Relaxed structures: WTi2IrO8

One point defect at a time was put into WTi2IrO8: O vacancy (site 3 of 4); O vacancy (site 4 of 4); Ti vacancy (site 2 of 2). The perfect cell has 24 atoms. Its lattice was held, and the atoms relaxed.

A neutral O vacancy (site 3 of 4) in WTi2IrO8 (Cmm2), 24-atom cell, relaxed in r2SCAN:
23
Lattice="6.613 0 0 0 -6.6478 0 -3.3065 -3.3239 -5.8628" pbc="T T T"
O 3.306 -5.321 -5.829
O 0 -4.702 -5.846
Ti 3.306 -3.404 -5.772
Ti 0 -6.654 -5.622
Ti 0 -3.266 -4.641
O -1.949 -3.228 -4.471
O 1.949 -3.228 -4.471
O -1.397 -6.782 -4.412
O 1.397 -6.782 -4.412
Ti 3.307 -6.635 -4.198
Ir 0 -7.002 -2.963
O 0 -4.167 -2.956
O 3.306 -8.009 -2.927
O 3.307 -5.278 -2.923
Ir 3.307 -3.296 -2.932
O 1.362 -6.763 -1.46
O 5.251 -6.763 -1.46
W 3.307 -6.656 -1.511
W 0 -3.354 -1.35
O 1.92 -3.24 -1.446
O 4.693 -3.24 -1.446
O 3.307 -5.232 -0.143
O 0 -4.664 -0.105

A neutral O vacancy (site 3 of 4) in WTi2IrO8 (Cmm2), 24-atom cell, relaxed in PBEsol:
23
Lattice="6.6336 0 0 0 -6.6478 0 -3.3168 -3.3239 -5.7896" pbc="T T T"
O 3.317 -5.305 -5.758
O 0 -4.71 -5.785
Ti 3.317 -3.387 -5.667
Ti 0 -6.662 -5.534
Ti 0 -3.276 -4.583
O -1.934 -3.22 -4.391
O 1.934 -3.22 -4.391
O -1.412 -6.785 -4.341
O 1.412 -6.785 -4.341
Ti 3.317 -6.632 -4.162
O 3.317 -8.018 -2.897
Ir 0 -6.979 -2.934
O 3.317 -5.266 -2.892
O 0 -4.206 -2.926
Ir 3.317 -3.297 -2.904
O 1.359 -6.761 -1.456
O 5.274 -6.761 -1.456
W 3.317 -6.659 -1.5
O 1.926 -3.241 -1.443
O 4.708 -3.241 -1.443
W 0 -3.349 -1.335
O 3.317 -5.231 -0.147
O 0 -4.672 -0.094

A neutral O vacancy (site 4 of 4) in WTi2IrO8 (Cmm2), 24-atom cell, relaxed in r2SCAN:
23
Lattice="6.613 0 0 0 -6.6478 0 -3.3065 -3.3239 -5.8628" pbc="T T T"
Ti -0.011 -6.648 -5.705
Ti -3.173 -3.324 -5.75
Ti 0.061 -3.324 -4.551
O 1.381 -6.648 -4.476
O -1.889 -3.324 -4.549
O -1.383 -6.648 -4.429
O 1.979 -3.324 -4.42
Ti 3.315 -6.648 -4.222
Ir 0.023 -6.648 -2.951
O 3.229 -7.998 -2.894
O 3.229 -5.298 -2.894
O -0.008 -4.628 -2.891
O -0.008 -2.02 -2.891
Ir 3.123 -3.324 -2.733
O 5.25 -6.648 -1.471
W -0.138 -3.324 -1.516
O 1.364 -6.648 -1.442
W 3.362 -6.648 -1.445
O 4.635 -3.324 -1.42
O 3.297 -5.243 -0.069
O 0.091 -4.61 -0.123
O 0.091 -2.037 -0.123
O 3.297 -1.405 -0.069

A neutral Ti vacancy (site 2 of 2) in WTi2IrO8 (Cmm2), 24-atom cell, relaxed in r2SCAN:
23
Lattice="6.613 0 0 0 -6.6478 0 -3.3065 -3.3239 -5.8628" pbc="T T T"
Ti 0 -6.648 -5.774
O -1.337 -6.648 -4.47
O 1.337 -6.648 -4.47
Ti 3.306 -6.648 -4.386
Ti 0 -3.324 -4.319
O -1.874 -3.324 -4.221
O 1.874 -3.324 -4.221
O 3.306 -7.956 -2.994
O 3.306 -5.34 -2.994
Ir 3.306 -3.324 -3.027
Ir 0 -6.648 -2.923
O 0 -4.646 -2.89
O 0 -2.002 -2.89
O 1.475 -6.648 -1.636
O 5.138 -6.648 -1.636
O 1.966 -3.324 -1.482
O 4.647 -3.324 -1.482
W 3.307 -6.648 -1.415
W 0 -3.324 -1.328
O 3.307 -5.33 -0.057
O 3.307 -1.318 -0.057
O 0 -4.584 -0.047
O 0 -2.063 -0.047
